Computed properties of Li2TaNbS6 (R-3)

Li2TaNbS6 was built from Li2TaNbO6 (R-3; itself made from LiNbO3 by substitution) by replacing O by S.

The geometry is from PBEsol (VASP, 520 eV cutoff) under symmetry constraints. Values from the machine-learned potential SevenNet-l3i5 follow a separate relaxation.

Computing times, on virtual CPUs of a shared server
Method | k-points | One run
PBEsol (VASP) | 6×6×6 | 4.3 min on 2 CPUs
SevenNet-l3i5 | n/a | under 1 s on 1 CPU
One run is the wall time to compute the 10-atom cell from scratch, at fixed geometry with those k-points, plus any analysis of its bands, orbitals and charges, which differs between methods.

A machine-learned potential finds that this structure, once disturbed, distorts and gains at least 17 meV per atom. The density of states is a broadened average over interpolated bands, and can be 20% or more from the value at the Fermi level itself. The orbitals' densities at the program's own Fermi level add up to more than the PBEsol density of states. Two such values in three are over 10% too low, and some by half. The formation energy's elemental references include the S8 molecule.

Property | PBEsol | SevenNet-l3i5
Formation energy (eV/atom) | −0.977 | −0.936
Volume per atom (Å³) | 18.43 | 19.09
Bulk modulus (GPa) | n/a | 56
Density of states at E_F (states/eV per atom) | 0.06 | n/a

It has no band gap in PBEsol, and the states at the Fermi level are mainly S p, Nb d and Ta d.

At 0 K, SevenNet-l3i5 finds it unstable, with imaginary vibration at the zone centre (down to 80i cm⁻¹).

The crystal is trigonal (R-3). Its primitive cell in extended XYZ format, in Å:
10
Lattice="3.1087 1.7948 5.5068 -3.1087 1.7948 5.5068 0 -3.5896 5.5068" pbc="T T T"
Li 0 0 3.087
Li 0 0 13.433
S 1.985 0.148 6.87
S -1.121 1.646 6.87
S -1.985 -0.148 9.65
S 0.865 1.793 9.65
S 1.121 -1.646 9.65
S -0.865 -1.793 6.87
Nb 0 0 8.26
Ta 0 0 0